Crystal record: FeAlNSb (P3m1)

FeAlNSb was modelled from GaAlNAs (P3m1; itself made from GaN by substitution) by replacing Ga by Fe, then replacing As by Sb.

How was it computed?
Structure relaxed by PBE in the program VASP. Also run on that structure: r2SCAN (GPAW).

Computing times, on virtual CPUs of a shared server
Method | k-points | One run
PBE (VASP) | 12×12×6 | not given
r2SCAN (GPAW) | 12×12×6 | 3.7 min on 6 CPUs
One run is the wall time to compute the 4-atom cell from scratch, at fixed geometry with those k-points, plus any analysis of its bands, orbitals and charges, which differs between methods.

The cell's proportions changed by 39% as it relaxed. A machine-learned potential finds that this structure, once disturbed, distorts and gains at least 26 meV per atom. The density of states is a broadened average over interpolated bands, and can be 20% or more from the value at the Fermi level itself. The properties listed below are for a state with no moment on Fe. The Fermi velocity is from interpolated bands, which at times puts it 10 to 20% too low.

Where are the atoms?
data_FeAlNSb
_symmetry_space_group_name_H-M 'P3m1'
_symmetry_Int_Tables_number 156
_cell_length_a 3.074
_cell_length_b 3.074
_cell_length_c 7.832
_cell_angle_alpha 90
_cell_angle_beta 90
_cell_angle_gamma 120
loop_
_atom_site_label
_atom_site_fract_x
_atom_site_fract_y
_atom_site_fract_z
N1 0.3333 0.6667 0.6132
Al1 0.3333 0.6667 0.8642
Fe1 0 0 0.5518
Sb1 0 0 0.2209

What does the calculation predict?
Method | Formation energy (eV/atom) | Volume per atom (Å³) | Density of states at E_F (states/eV per atom) | Mean Fermi velocity (10⁵ m/s)
PBE | 0.123 | 16.02 | 0.56 | 5.0
r2SCAN | n/a | n/a | 0.53 | 5.4

It has no band gap in PBE, and the states at the Fermi level are mainly Fe d. The machine-learned potential MACE-MPA-0 has no result, as it relaxes the parent to another structure.

What is known of its stability?
In PBE it is unstable against its elements.